Relaxed structures: WB2

In WB2, one W atom in 16 was replaced by Co or Ga. All runs used one cell of 48 atoms, in which the atoms and the lattice relaxed.

Co substituting for W in WB2 (P63/mmc), 1 in 16, relaxed in r2SCAN:
{"group": "P3m1", "cell": {"a": 6.005, "c": 13.952}, "sites": [["B", "1a", 0, 0, 0.0224], ["B", "1a", 0, 0, 0.2491], ["B", "1a", 0, 0, 0.4746], ["B", "1b", "1/3", "2/3", 0.2512], ["B", "1b", "1/3", "2/3", 0.7498], ["B", "1c", "2/3", "1/3", 0.5255], ["B", "1c", "2/3", "1/3", 0.7521], ["B", "1c", "2/3", "1/3", 0.978], ["B", "3d", 0, 0.5, 0.0232], ["B", "3d", 0.0001, 0.5, 0.2509], ["B", "3d", 0.0002, 0.5001, 0.4787], ["B", "3d", 0.1651, 0.3303, 0.5243], ["B", "3d", 0.1655, 0.331, 0.7498], ["B", "3d", 0.167, 0.3339, 0.9769], ["B", "3d", 0.3264, 0.1632, 0.746], ["B", "3d", 0.3329, 0.1664, 0.2505], ["Co", "1a", 0, 0, 0.6141], ["W", "1a", 0, 0, 0.8629], ["W", "1c", "2/3", "1/3", 0.137], ["W", "1c", "2/3", "1/3", 0.3666], ["W", "3d", 0, 0.5, 0.6378], ["W", "3d", 0.0057, 0.5029, 0.8655], ["W", "3d", 0.1648, 0.3296, 0.3656], ["W", "3d", 0.167, 0.3341, 0.1363]]}

Co substituting for W in WB2 (P63/mmc), 1 in 16, relaxed in PBEsol:
{"group": "P3m1", "cell": {"a": 5.986, "c": 13.916}, "sites": [["B", "1a", 0, 0, 0.0225], ["B", "1a", 0, 0, 0.2492], ["B", "1a", 0, 0, 0.4753], ["B", "1b", "1/3", "2/3", 0.2511], ["B", "1b", "1/3", "2/3", 0.7497], ["B", "1c", "2/3", "1/3", 0.5253], ["B", "1c", "2/3", "1/3", 0.7516], ["B", "1c", "2/3", "1/3", 0.9777], ["B", "3d", 0.0001, 0.5, 0.0232], ["B", "3d", 0.0002, 0.5001, 0.251], ["B", "3d", 0.0003, 0.5001, 0.4784], ["B", "3d", 0.1653, 0.3306, 0.5246], ["B", "3d", 0.1654, 0.3309, 0.7495], ["B", "3d", 0.1669, 0.3338, 0.9767], ["B", "3d", 0.327, 0.1635, 0.7464], ["B", "3d", 0.3329, 0.1664, 0.2505], ["Co", "1a", 0, 0, 0.6175], ["W", "1a", 0, 0, 0.8628], ["W", "1c", "2/3", "1/3", 0.1368], ["W", "1c", "2/3", "1/3", 0.3662], ["W", "3d", 0, 0.5, 0.6375], ["W", "3d", 0.0051, 0.5026, 0.865], ["W", "3d", 0.1647, 0.3293, 0.3657], ["W", "3d", 0.1669, 0.3338, 0.1363]]}

Co substituting for W in WB2 (P63/mmc), 1 in 16, relaxed in r2SCAN+rVV10:
{"group": "P3m1", "cell": {"a": 5.996, "c": 13.935}, "sites": [["B", "1a", 0, 0, 0.0224], ["B", "1a", 0, 0, 0.2492], ["B", "1a", 0, 0, 0.4747], ["B", "1b", "1/3", "2/3", 0.2512], ["B", "1b", "1/3", "2/3", 0.7498], ["B", "1c", "2/3", "1/3", 0.5255], ["B", "1c", "2/3", "1/3", 0.7521], ["B", "1c", "2/3", "1/3", 0.9779], ["B", "3d", 0, 0.5, 0.0232], ["B", "3d", 0.0001, 0.5, 0.2509], ["B", "3d", 0.0002, 0.5001, 0.4786], ["B", "3d", 0.1651, 0.3302, 0.5244], ["B", "3d", 0.1655, 0.3309, 0.7498], ["B", "3d", 0.167, 0.3339, 0.9769], ["B", "3d", 0.3263, 0.1632, 0.7459], ["B", "3d", 0.3329, 0.1664, 0.2505], ["Co", "1a", 0, 0, 0.6146], ["W", "1a", 0, 0, 0.8629], ["W", "1c", "2/3", "1/3", 0.137], ["W", "1c", "2/3", "1/3", 0.3665], ["W", "3d", 0, 0.5, 0.6378], ["W", "3d", 0.0056, 0.5028, 0.8654], ["W", "3d", 0.1648, 0.3296, 0.3656], ["W", "3d", 0.167, 0.3341, 0.1364]]}

Co substituting for W in WB2 (P63/mmc), 1 in 16, relaxed in HSE06:
{"group": "P3m1", "cell": {"a": 5.994, "c": 13.896}, "sites": [["B", "1a", 0, 0, 0.0226], ["B", "1a", 0, 0, 0.2491], ["B", "1a", 0, 0, 0.474], ["B", "1b", "1/3", "2/3", 0.2517], ["B", "1b", "1/3", "2/3", 0.7497], ["B", "1c", "2/3", "1/3", 0.5263], ["B", "1c", "2/3", "1/3", 0.7523], ["B", "1c", "2/3", "1/3", 0.9778], ["B", "3d", 0, 0.5, 0.0235], ["B", "3d", 0.0005, 0.5002, 0.4788], ["B", "3d", 0.1644, 0.3287, 0.5251], ["B", "3d", 0.1657, 0.3313, 0.7504], ["B", "3d", 0.1671, 0.3343, 0.9765], ["B", "3d", 0.3242, 0.1621, 0.7442], ["B", "3d", 0.3328, 0.1664, 0.2504], ["B", "3d", 0.5, 0.0001, 0.2509], ["Co", "1a", 0, 0, 0.6117], ["W", "1a", 0, 0, 0.8624], ["W", "1c", "2/3", "1/3", 0.1377], ["W", "1c", "2/3", "1/3", 0.3673], ["W", "3d", 0.0006, 0.5003, 0.6388], ["W", "3d", 0.0064, 0.5032, 0.8656], ["W", "3d", 0.165, 0.33, 0.3651], ["W", "3d", 0.1674, 0.3348, 0.1366]]}

Co substituting for W in WB2 (P63/mmc), 1 in 16, relaxed in HSE12s:
{"group": "P3m1", "cell": {"a": 5.987, "c": 13.865}, "sites": [["B", "1a", 0, 0, 0.0226], ["B", "1a", 0, 0, 0.2493], ["B", "1a", 0, 0, 0.4742], ["B", "1b", "1/3", "2/3", 0.2518], ["B", "1b", "1/3", "2/3", 0.75], ["B", "1c", "2/3", "1/3", 0.5262], ["B", "1c", "2/3", "1/3", 0.7521], ["B", "1c", "2/3", "1/3", 0.9777], ["B", "3d", 0.0007, 0.5003, 0.479], ["B", "3d", 0.1643, 0.3285, 0.5251], ["B", "3d", 0.1658, 0.3317, 0.7507], ["B", "3d", 0.1671, 0.3342, 0.9764], ["B", "3d", 0.3234, 0.1617, 0.7438], ["B", "3d", 0.3328, 0.1664, 0.2504], ["B", "3d", 0.5, 0, 0.0235], ["B", "3d", 0.5001, 0.0001, 0.2509], ["Co", "1a", 0, 0, 0.6116], ["W", "1a", 0, 0, 0.8623], ["W", "1c", "2/3", "1/3", 0.1378], ["W", "1c", "2/3", "1/3", 0.3672], ["W", "3d", 0.0008, 0.5004, 0.6391], ["W", "3d", 0.0057, 0.5028, 0.8655], ["W", "3d", 0.1653, 0.3306, 0.3647], ["W", "3d", 0.1674, 0.3348, 0.1367]]}

Ga substituting for W in WB2 (P63/mmc), 1 in 16, relaxed in r2SCAN:
{"group": "P3m1", "cell": {"a": 6.008, "c": 14.051}, "sites": [["B", "1a", 0, 0, 0.0228], ["B", "1a", 0, 0, 0.2498], ["B", "1a", 0, 0, 0.4705], ["B", "1b", "1/3", "2/3", 0.2477], ["B", "1b", "1/3", "2/3", 0.7503], ["B", "1c", "2/3", "1/3", 0.5248], ["B", "1c", "2/3", "1/3", 0.751], ["B", "1c", "2/3", "1/3", 0.9775], ["B", "3d", 0.1665, 0.3329, 0.7527], ["B", "3d", 0.1669, 0.3339, 0.9779], ["B", "3d", 0.1715, 0.343, 0.5196], ["B", "3d", 0.3278, 0.1639, 0.7499], ["B", "3d", 0.3335, 0.1668, 0.2499], ["B", "3d", 0.5001, 0.0002, 0.2504], ["B", "3d", 0.5002, 0.0005, 0.0239], ["B", "3d", 0.5005, 0.001, 0.4785], ["Ga", "1a", 0, 0, 0.6152], ["W", "1a", 0, 0, 0.8652], ["W", "1c", "2/3", "1/3", 0.1364], ["W", "1c", "2/3", "1/3", 0.3659], ["W", "3d", 0.0029, 0.5014, 0.8673], ["W", "3d", 0.1665, 0.333, 0.1361], ["W", "3d", 0.1679, 0.3358, 0.3641], ["W", "3d", 0.5007, 0.0013, 0.6374]]}

Ga substituting for W in WB2 (P63/mmc), 1 in 16, relaxed in PBEsol:
{"group": "P3m1", "cell": {"a": 5.989, "c": 14.019}, "sites": [["B", "1a", 0, 0, 0.023], ["B", "1a", 0, 0, 0.2499], ["B", "1a", 0, 0, 0.4706], ["B", "1b", "1/3", "2/3", 0.2479], ["B", "1b", "1/3", "2/3", 0.7505], ["B", "1c", "2/3", "1/3", 0.5249], ["B", "1c", "2/3", "1/3", 0.7509], ["B", "1c", "2/3", "1/3", 0.9773], ["B", "3d", 0.1665, 0.333, 0.7526], ["B", "3d", 0.1669, 0.3337, 0.9777], ["B", "3d", 0.1715, 0.343, 0.5199], ["B", "3d", 0.328, 0.164, 0.7499], ["B", "3d", 0.3335, 0.1668, 0.2499], ["B", "3d", 0.5001, 0.0002, 0.2504], ["B", "3d", 0.5002, 0.0004, 0.0239], ["B", "3d", 0.5006, 0.0012, 0.4782], ["Ga", "1a", 0, 0, 0.6161], ["W", "1a", 0, 0, 0.865], ["W", "1c", "2/3", "1/3", 0.1363], ["W", "1c", "2/3", "1/3", 0.3657], ["W", "3d", 0.0024, 0.5012, 0.8671], ["W", "3d", 0.1664, 0.3328, 0.1361], ["W", "3d", 0.1679, 0.3358, 0.3641], ["W", "3d", 0.5005, 0.0009, 0.6374]]}

Ga substituting for W in WB2 (P63/mmc), 1 in 16, relaxed in r2SCAN+rVV10:
{"group": "P3m1", "cell": {"a": 5.998, "c": 14.034}, "sites": [["B", "1a", 0, 0, 0.0229], ["B", "1a", 0, 0, 0.2498], ["B", "1a", 0, 0, 0.4707], ["B", "1b", "1/3", "2/3", 0.2478], ["B", "1b", "1/3", "2/3", 0.7503], ["B", "1c", "2/3", "1/3", 0.5249], ["B", "1c", "2/3", "1/3", 0.751], ["B", "1c", "2/3", "1/3", 0.9774], ["B", "3d", 0.1664, 0.3329, 0.7526], ["B", "3d", 0.1669, 0.3338, 0.9778], ["B", "3d", 0.1714, 0.3428, 0.5197], ["B", "3d", 0.3277, 0.1639, 0.7498], ["B", "3d", 0.3335, 0.1668, 0.2499], ["B", "3d", 0.5001, 0.0002, 0.2505], ["B", "3d", 0.5002, 0.0005, 0.0239], ["B", "3d", 0.5005, 0.001, 0.4784], ["Ga", "1a", 0, 0, 0.6155], ["W", "1a", 0, 0, 0.8651], ["W", "1c", "2/3", "1/3", 0.1364], ["W", "1c", "2/3", "1/3", 0.3658], ["W", "3d", 0.0028, 0.5014, 0.8673], ["W", "3d", 0.1665, 0.333, 0.1361], ["W", "3d", 0.1679, 0.3357, 0.364], ["W", "3d", 0.5006, 0.0013, 0.6374]]}

Ga substituting for W in WB2 (P63/mmc), 1 in 16, relaxed in HSE06:
{"group": "P3m1", "cell": {"a": 5.996, "c": 13.99}, "sites": [["B", "1a", 0, 0, 0.0229], ["B", "1a", 0, 0, 0.2497], ["B", "1a", 0, 0, 0.4709], ["B", "1b", "1/3", "2/3", 0.2477], ["B", "1b", "1/3", "2/3", 0.7499], ["B", "1c", "2/3", "1/3", 0.5253], ["B", "1c", "2/3", "1/3", 0.7507], ["B", "1c", "2/3", "1/3", 0.977], ["B", "3d", 0.1665, 0.333, 0.7526], ["B", "3d", 0.167, 0.334, 0.9774], ["B", "3d", 0.1716, 0.3431, 0.5197], ["B", "3d", 0.3276, 0.1638, 0.7497], ["B", "3d", 0.3336, 0.1668, 0.2498], ["B", "3d", 0.5001, 0.0001, 0.2507], ["B", "3d", 0.5003, 0.0005, 0.0242], ["B", "3d", 0.5005, 0.001, 0.4782], ["Ga", "1a", 0, 0, 0.6164], ["W", "1a", 0, 0, 0.8649], ["W", "1c", "2/3", "1/3", 0.1367], ["W", "1c", "2/3", "1/3", 0.3661], ["W", "3d", 0.0035, 0.5017, 0.8672], ["W", "3d", 0.1668, 0.3335, 0.1362], ["W", "3d", 0.1677, 0.3354, 0.3639], ["W", "3d", 0.5007, 0.0015, 0.6377]]}

Ga substituting for W in WB2 (P63/mmc), 1 in 16, relaxed in HSE12s:
{"group": "P3m1", "cell": {"a": 5.987, "c": 13.959}, "sites": [["B", "1a", 0, 0, 0.0229], ["B", "1a", 0, 0, 0.2497], ["B", "1a", 0, 0, 0.4712], ["B", "1b", "1/3", "2/3", 0.2478], ["B", "1b", "1/3", "2/3", 0.75], ["B", "1c", "2/3", "1/3", 0.5252], ["B", "1c", "2/3", "1/3", 0.7507], ["B", "1c", "2/3", "1/3", 0.9771], ["B", "3d", 0.1665, 0.333, 0.7525], ["B", "3d", 0.167, 0.334, 0.9775], ["B", "3d", 0.1715, 0.343, 0.5197], ["B", "3d", 0.3277, 0.1639, 0.7497], ["B", "3d", 0.3336, 0.1668, 0.2498], ["B", "3d", 0.5, 0.0001, 0.2506], ["B", "3d", 0.5003, 0.0005, 0.0241], ["B", "3d", 0.5005, 0.001, 0.4782], ["Ga", "1a", 0, 0, 0.6168], ["W", "1a", 0, 0, 0.8648], ["W", "1c", "2/3", "1/3", 0.1368], ["W", "1c", "2/3", "1/3", 0.3659], ["W", "3d", 0.0033, 0.5017, 0.8671], ["W", "3d", 0.1667, 0.3335, 0.1363], ["W", "3d", 0.1676, 0.3353, 0.3638], ["W", "3d", 0.5007, 0.0013, 0.6377]]}
